Relaxed structures: Cr2TeO6

In Cr2TeO6, the spins of the Cr atoms were started parallel, alternating in sign from one plane of Cr to the next, or absent. Indices refer to the conventional cell of the ordered crystal (P42/mnm). The atoms, the lattice and the sizes of the moments relaxed in each state.

Cr2TeO6 (P42/mnm), spins ferromagnetic, relaxed in r2SCAN (VASP):
{"group": "P4_2/mnm", "cell": {"a": 4.552, "c": 9.057}, "sites": [["Cr", "4e", 0, 0, 0.3344], ["O", "4g", 0.1992, 0.1992, 0.5], ["O", "8j", 0.1925, 0.1925, 0.1629], ["Te", "2a", 0, 0, 0]]}

Cr2TeO6 (P42/mnm), spins ferromagnetic, relaxed in PBEsol (VASP):
{"group": "P4_2/mnm", "cell": {"a": 4.535, "c": 9.115}, "sites": [["Cr", "4e", 0, 0, 0.3327], ["O", "4g", 0.1863, 0.1863, 0.5], ["O", "8j", 0.1979, 0.1979, 0.1729], ["Te", "2a", 0, 0, 0]]}

Cr2TeO6 (P42/mnm), spins alternating (100) planes, relaxed in r2SCAN (VASP):
{"group": "P4_2/mnm", "cell": {"a": 4.549, "c": 9.053}, "sites": [["Cr", "4e", 0, 0, 0.3341], ["O", "4f", 0.1988, 0.8012, 0.5], ["O", "8j", 0.1926, 0.8074, 0.1632], ["Te", "2a", 0, 0, 0]]}

Cr2TeO6 (P42/mnm), spins alternating (100) planes, relaxed in PBEsol (VASP):
{"group": "P4_2/mnm", "cell": {"a": 4.534, "c": 9.067}, "sites": [["Cr", "4e", 0, 0, 0.3331], ["O", "4f", 0.1913, 0.8087, 0.5], ["O", "8j", 0.1951, 0.8049, 0.1685], ["Te", "2a", 0, 0, 0]]}

Cr2TeO6 (P42/mnm), no spin, relaxed in r2SCAN (VASP):
{"group": "P4_2/mnm", "cell": {"a": 4.524, "c": 9.149}, "sites": [["Cr", "4e", 0, 0, 0.3297], ["O", "4g", 0.1819, 0.1819, 0.5], ["O", "8j", 0.2029, 0.2029, 0.1801], ["Te", "2a", 0, 0, 0]]}

Cr2TeO6 (P42/mnm), no spin, relaxed in PBEsol (VASP):
{"group": "P4_2/mnm", "cell": {"a": 4.53, "c": 9.109}, "sites": [["Cr", "4e", 0, 0, 0.3294], ["O", "4g", 0.1772, 0.1772, 0.5], ["O", "8j", 0.2061, 0.2061, 0.1841], ["Te", "2a", 0, 0, 0]]}
